Relaxed structures: AuIn

A uniaxial stress strained AuIn along [001]. Positive strain is tensile. The atoms and the rest of the lattice relaxed, so that the only stress is the imposed one.

AuIn (P4/mmm), relaxed in PBE (VASP):
{"group": "P4/mmm", "cell": {"a": 3.781, "c": 2.98}, "sites": [["Au", "1a", 0, 0, 0], ["In", "1d", 0.5, 0.5, 0.5]]}

AuIn (P4/mmm), relaxed in revPBE+D3(BJ) (CP2K):
{"group": "P4/mmm", "cell": {"a": 3.685, "c": 2.929}, "sites": [["Au", "1a", 0, 0, 0], ["In", "1d", 0.5, 0.5, 0.5]]}

AuIn (P4/mmm), +1% uniaxial strain along [001], relaxed in PBE (VASP):
{"group": "P4/mmm", "cell": {"a": 3.771, "c": 3.009}, "sites": [["Au", "1a", 0, 0, 0], ["In", "1d", 0.5, 0.5, 0.5]]}

AuIn (P4/mmm), +1% uniaxial strain along [001], relaxed in revPBE+D3(BJ) (CP2K):
{"group": "P4/mmm", "cell": {"a": 3.673, "c": 2.958}, "sites": [["Au", "1a", 0, 0, 0], ["In", "1d", 0.5, 0.5, 0.5]]}

AuIn (P4/mmm), +2% uniaxial strain along [001], relaxed in PBE (VASP):
{"group": "P4/mmm", "cell": {"a": 3.76, "c": 3.039}, "sites": [["Au", "1a", 0, 0, 0], ["In", "1d", 0.5, 0.5, 0.5]]}

AuIn (P4/mmm), +2% uniaxial strain along [001], relaxed in revPBE+D3(BJ) (CP2K):
{"group": "P4/mmm", "cell": {"a": 3.66, "c": 2.988}, "sites": [["Au", "1a", 0, 0, 0], ["In", "1d", 0.5, 0.5, 0.5]]}

AuIn (P4/mmm), +3% uniaxial strain along [001], relaxed in PBE (VASP):
{"group": "P4/mmm", "cell": {"a": 3.746, "c": 3.068}, "sites": [["Au", "1a", 0, 0, 0], ["In", "1d", 0.5, 0.5, 0.5]]}

AuIn (P4/mmm), +3% uniaxial strain along [001], relaxed in PBEsol (GPAW):
{"group": "P4/mmm", "cell": {"a": 3.654, "c": 3.007}, "sites": [["Au", "1a", 0, 0, 0], ["In", "1d", 0.5, 0.5, 0.5]]}

AuIn (P4/mmm), +3% uniaxial strain along [001], relaxed in r2SCAN (VASP):
{"group": "P4/mmm", "cell": {"a": 3.722, "c": 2.993}, "sites": [["Au", "1a", 0, 0, 0], ["In", "1d", 0.5, 0.5, 0.5]]}

AuIn (P4/mmm), +3% uniaxial strain along [001], relaxed in revPBE+D3(BJ) (CP2K):
{"group": "P4/mmm", "cell": {"a": 3.644, "c": 3.017}, "sites": [["Au", "1a", 0, 0, 0], ["In", "1d", 0.5, 0.5, 0.5]]}

AuIn (P4/mmm), +3% uniaxial strain along [001], other dimensions held, relaxed in PBE (VASP):
{"group": "P4/mmm", "cell": {"a": 3.782, "c": 3.068}, "sites": [["Au", "1a", 0, 0, 0], ["In", "1d", 0.5, 0.5, 0.5]]}

AuIn (P4/mmm), +3% uniaxial strain along [001], other dimensions held, relaxed in revPBE+D3(BJ) (CP2K):
{"group": "P4/mmm", "cell": {"a": 3.685, "c": 3.017}, "sites": [["Au", "1a", 0, 0, 0], ["In", "1d", 0.5, 0.5, 0.5]]}
